Relaxed structures: C8H8Br4

In C8H8Br4, every Br atom was replaced by Cl or I. Each began in the structure of C8H8Br4, and the atoms and the lattice relaxed within its symmetry.

C8H8Br4 (P21/c), relaxed in r2SCAN+rVV10+SOC (our DFT code):
{"group": "P2_1/c", "cell": {"a": 6.51, "b": 12.273, "c": 8.137, "beta": 127.38}, "sites": [["Br", "4e", 0.1285, 0.2236, 0.0309], ["Br", "4e", 0.2607, 0.5878, 0.4413], ["C", "4e", 0.0918, 0.1196, 0.1839], ["C", "4e", 0.2575, 0.5094, 0.9767], ["C", "4e", 0.29, 0.0754, 0.3615], ["C", "4e", 0.4343, 0.6081, 0.0332], ["H", "4e", 0.0583, 0.5375, 0.8882], ["H", "4e", 0.3084, 0.0274, 0.6199], ["H", "4e", 0.3673, 0.6509, 0.8901], ["H", "4e", 0.4154, 0.6645, 0.1266]]}

C8H8Cl4 (P21/c), relaxed in HSE06+D3 (VASP):
{"group": "P2_1/c", "cell": {"a": 6.53, "b": 12.036, "c": 8.227, "beta": 128.89}, "sites": [["C", "4e", 0.0769, 0.1196, 0.8978], ["C", "4e", 0.2566, 0.5122, 0.2827], ["C", "4e", 0.2829, 0.0752, 0.9241], ["C", "4e", 0.44, 0.6108, 0.4053], ["Cl", "4e", 0.1036, 0.2181, 0.0612], ["Cl", "4e", 0.2444, 0.5861, 0.8052], ["H", "4e", 0.0554, 0.5423, 0.1732], ["H", "4e", 0.3079, 0.025, 0.691], ["H", "4e", 0.3696, 0.6558, 0.4776], ["H", "4e", 0.4285, 0.6681, 0.2976]]}

C8H8Cl4 (P21/c), relaxed in rVV10 (our DFT code):
{"group": "P2_1/c", "cell": {"a": 6.468, "b": 11.635, "c": 7.994, "beta": 128.1}, "sites": [["C", "4e", 0.0657, 0.119, 0.1681], ["C", "4e", 0.2556, 0.5138, 0.978], ["C", "4e", 0.2761, 0.0754, 0.3523], ["C", "4e", 0.4477, 0.6149, 0.046], ["Cl", "4e", 0.0864, 0.2202, 0.0172], ["Cl", "4e", 0.2593, 0.5829, 0.4449], ["H", "4e", 0.0558, 0.5479, 0.8885], ["H", "4e", 0.304, 0.0275, 0.6224], ["H", "4e", 0.3795, 0.6649, 0.9029], ["H", "4e", 0.4399, 0.6724, 0.1504]]}

C8H8Cl4 (P21/c), relaxed in r2SCAN+D3(BJ) (our DFT code):
{"group": "P2_1/c", "cell": {"a": 6.488, "b": 11.703, "c": 7.992, "beta": 127.93}, "sites": [["C", "4e", 0.0717, 0.1183, 0.1722], ["C", "4e", 0.259, 0.5128, 0.9796], ["C", "4e", 0.2797, 0.0748, 0.3542], ["C", "4e", 0.447, 0.6133, 0.0455], ["Cl", "4e", 0.0921, 0.2187, 0.0237], ["Cl", "4e", 0.2483, 0.5829, 0.4387], ["H", "4e", 0.0612, 0.5457, 0.8922], ["H", "4e", 0.3091, 0.0284, 0.6234], ["H", "4e", 0.3789, 0.6622, 0.903], ["H", "4e", 0.4387, 0.6701, 0.1489]]}

C8H8Cl4 (P21/c), relaxed in r2SCAN+rVV10+SOC (our DFT code):
{"group": "P2_1/c", "cell": {"a": 6.463, "b": 11.612, "c": 7.948, "beta": 127.71}, "sites": [["C", "4e", 0.0701, 0.1182, 0.1711], ["C", "4e", 0.2586, 0.5136, 0.9801], ["C", "4e", 0.2786, 0.0749, 0.3538], ["C", "4e", 0.4483, 0.6144, 0.0462], ["Cl", "4e", 0.09, 0.2192, 0.0211], ["Cl", "4e", 0.2501, 0.5822, 0.4386], ["H", "4e", 0.0607, 0.5473, 0.8927], ["H", "4e", 0.3081, 0.0278, 0.6246], ["H", "4e", 0.3811, 0.6636, 0.903], ["H", "4e", 0.4403, 0.6721, 0.1501]]}

C8H8I4 (P21/c), relaxed in HSE06+D3 (VASP):
{"group": "P2_1/c", "cell": {"a": 6.971, "b": 13.336, "c": 8.866, "beta": 129.02}, "sites": [["C", "4e", 0.1173, 0.1173, 0.2115], ["C", "4e", 0.2749, 0.5048, 0.9807], ["C", "4e", 0.3062, 0.0739, 0.3768], ["C", "4e", 0.4282, 0.5987, 0.0219], ["H", "4e", 0.0823, 0.5264, 0.8989], ["H", "4e", 0.3368, 0.0265, 0.6191], ["H", "4e", 0.3529, 0.6348, 0.8835], ["H", "4e", 0.4084, 0.6519, 0.1044], ["I", "4e", 0.1559, 0.2236, 0.0592], ["I", "4e", 0.2542, 0.5878, 0.4239]]}

C8H8I4 (P21/c), relaxed in rVV10 (our DFT code):
{"group": "P2_1/c", "cell": {"a": 6.821, "b": 13.103, "c": 8.536, "beta": 127.61}, "sites": [["C", "4e", 0.1155, 0.1187, 0.2018], ["C", "4e", 0.2682, 0.5058, 0.9795], ["C", "4e", 0.3037, 0.075, 0.3725], ["C", "4e", 0.4271, 0.6016, 0.0235], ["H", "4e", 0.0738, 0.529, 0.8949], ["H", "4e", 0.3245, 0.0262, 0.6211], ["H", "4e", 0.3559, 0.6388, 0.8817], ["H", "4e", 0.4042, 0.6562, 0.1087], ["I", "4e", 0.1587, 0.2274, 0.0392], ["I", "4e", 0.2669, 0.588, 0.4375]]}

C8H8I4 (P21/c), relaxed in r2SCAN+rVV10+SOC (our DFT code):
{"group": "P2_1/c", "cell": {"a": 6.814, "b": 13.041, "c": 8.538, "beta": 127.27}, "sites": [["C", "4e", 0.1195, 0.1183, 0.206], ["C", "4e", 0.2713, 0.5057, 0.9818], ["C", "4e", 0.306, 0.0748, 0.3748], ["C", "4e", 0.4277, 0.6015, 0.0232], ["H", "4e", 0.0787, 0.5285, 0.9001], ["H", "4e", 0.3295, 0.0265, 0.6227], ["H", "4e", 0.3573, 0.638, 0.8821], ["H", "4e", 0.4046, 0.6563, 0.1072], ["I", "4e", 0.1628, 0.2274, 0.0468], ["I", "4e", 0.2568, 0.5871, 0.4306]]}

C8H8I4 (P21/c), held on the lattice of C8H8Br4, relaxed in HSE06+D3 (VASP):
{"group": "P2_1/c", "cell": {"a": 6.658, "b": 12.598, "c": 8.447, "beta": 128.82}, "sites": [["C", "4e", 0.1024, 0.1201, 0.189], ["C", "4e", 0.2586, 0.5064, 0.9718], ["C", "4e", 0.297, 0.0755, 0.3646], ["C", "4e", 0.4268, 0.6038, 0.0264], ["H", "4e", 0.0582, 0.5313, 0.8807], ["H", "4e", 0.3108, 0.0285, 0.6118], ["H", "4e", 0.3565, 0.645, 0.8857], ["H", "4e", 0.4049, 0.6586, 0.1144], ["I", "4e", 0.1461, 0.2286, 0.0276], ["I", "4e", 0.283, 0.5895, 0.4512]]}

C8H8I4 (P21/c), held on the lattice of C8H8Br4, relaxed in rVV10 (our DFT code):
{"group": "P2_1/c", "cell": {"a": 6.509, "b": 12.328, "c": 8.184, "beta": 127.79}, "sites": [["C", "4e", 0.0984, 0.1194, 0.1733], ["C", "4e", 0.2477, 0.508, 0.9654], ["C", "4e", 0.2929, 0.0749, 0.3551], ["C", "4e", 0.4269, 0.6064, 0.0323], ["H", "4e", 0.0456, 0.5361, 0.8682], ["H", "4e", 0.2864, 0.0297, 0.6038], ["H", "4e", 0.364, 0.6519, 0.8925], ["H", "4e", 0.4023, 0.6607, 0.1253], ["I", "4e", 0.1454, 0.2307, 0.0036], ["I", "4e", 0.2978, 0.5902, 0.4684]]}

C8H8I4 (P21/c), held on the lattice of C8H8Br4, relaxed in r2SCAN+D3(BJ) (our DFT code):
{"group": "P2_1/c", "cell": {"a": 6.535, "b": 12.346, "c": 8.213, "beta": 127.64}, "sites": [["C", "4e", 0.1012, 0.1188, 0.1799], ["C", "4e", 0.2542, 0.5071, 0.9711], ["C", "4e", 0.2951, 0.0749, 0.3593], ["C", "4e", 0.4282, 0.6056, 0.0317], ["H", "4e", 0.0542, 0.534, 0.8793], ["H", "4e", 0.3005, 0.0302, 0.6107], ["H", "4e", 0.3635, 0.6491, 0.8913], ["H", "4e", 0.4048, 0.6604, 0.123], ["I", "4e", 0.1467, 0.2288, 0.0119], ["I", "4e", 0.2881, 0.5894, 0.4574]]}

C8H8I4 (P21/c), held on the lattice of C8H8Br4, relaxed in r2SCAN+rVV10+SOC (our DFT code):
{"group": "P2_1/c", "cell": {"a": 6.509, "b": 12.274, "c": 8.147, "beta": 127.4}, "sites": [["C", "4e", 0.1008, 0.1186, 0.1778], ["C", "4e", 0.2527, 0.508, 0.9703], ["C", "4e", 0.2945, 0.0748, 0.3583], ["C", "4e", 0.4288, 0.6065, 0.0317], ["H", "4e", 0.0527, 0.5357, 0.8773], ["H", "4e", 0.2968, 0.0294, 0.6104], ["H", "4e", 0.3657, 0.6502, 0.8907], ["H", "4e", 0.4051, 0.662, 0.1235], ["I", "4e", 0.1469, 0.2297, 0.0086], ["I", "4e", 0.2892, 0.5891, 0.4599]]}
